Pb3SnSeSTe2 (Cm)

Pb3SnSeSTe2 was derived from Pb3SnSe2Te2 (Cm; itself made from PbTe by substitution) by making a 1 + 1 superlattice of Se and S (100) planes (on the ordered crystal's own axes).

Method
VASP relaxed the cell in r2SCAN, with PBE PAW potentials (S, Se, Sn_d, Te, Pb_d), a 450 eV cutoff, Gaussian smearing of 0.02 eV. That geometry also served for the hybrid HSE06 (VASP). A copy was also relaxed with PBEsol (VASP).

Computing times, on virtual CPUs of a shared Intel Xeon server
Method | k-points | One run
r2SCAN (VASP) | 6×3×6 | 4.1 min on 2 CPUs
PBEsol (VASP) | 6×3×6 | 3.5 min on 1 CPU
r2SCAN+rVV10 (VASP) | 6×3×6 | 5.2 min on 1 CPU
TM (VASP) | 6×3×6 | 5.7 min on 2 CPUs
HSE06 (VASP) | 3×2×3 | 2.2 min on 16 CPUs
One run is the wall time to compute the 8-atom cell from scratch, at fixed geometry with those k-points, plus any analysis of its bands, orbitals and charges, which differs between methods.

Spin-orbit coupling is left out of the properties listed below, though the crystal holds Pb and Te. The formation energy's elemental references include the S8 molecule. Optical values are for the mean permittivity over polarisations, from direct transitions, broadened by 0.1 eV or more, and lack excitons, local fields and phonons. They have a k-mesh of their own (10×4×10), which can leave them a few per cent off. For HSE06 they come from the transitions of r2SCAN, all moved by the difference between the direct gaps, which can jump by a few tenths of an eV where that gap changes its k-point or its bands. The onset of absorption is not the band gap. In tests on known crystals, it was typically 23% too low in PBEsol and 8% too low in r2SCAN, but 9% too high with the hybrid HSE06.

Structure
data_Pb3SnSeSTe2
_symmetry_space_group_name_H-M 'Cm'
_symmetry_Int_Tables_number 8
_cell_length_a 14.96
_cell_length_b 4.421
_cell_length_c 7.617
_cell_angle_alpha 90
_cell_angle_beta 98.38
_cell_angle_gamma 90
loop_
_atom_site_label
_atom_site_fract_x
_atom_site_fract_y
_atom_site_fract_z
S1 0.5161 0 0.5149
Se1 0.7501 0 0.2533
Sn1 0.3589 0 0.1331
Te1 0.9946 0 0.0096
Te2 0.2649 0 0.7594
Pb1 0.1186 0 0.3785
Pb2 0.6145 0 0.8575
Pb3 0.8824 0 0.5937

Properties
Property | Method and value
Band gap (eV) | r2SCAN gives 0.82, HSE06 gives 0.95, PBEsol gives 0.28
Formation energy (eV/atom) | r2SCAN gives −0.505, PBEsol gives −0.414
Volume per atom (Å³) | r2SCAN gives 31.15, PBEsol gives 29.56
Onset of strong absorption (10 per μm), in eV | r2SCAN gives 1.33, HSE06 gives 1.44, PBEsol gives 0.96
Reflectance at 589 nm (%) | r2SCAN gives 55.3, HSE06 gives 53.0, PBEsol gives 66.1

Stability
At 0 K, the machine-learned potential MACE-MPA-0 finds a vibration that is very soft or unstable.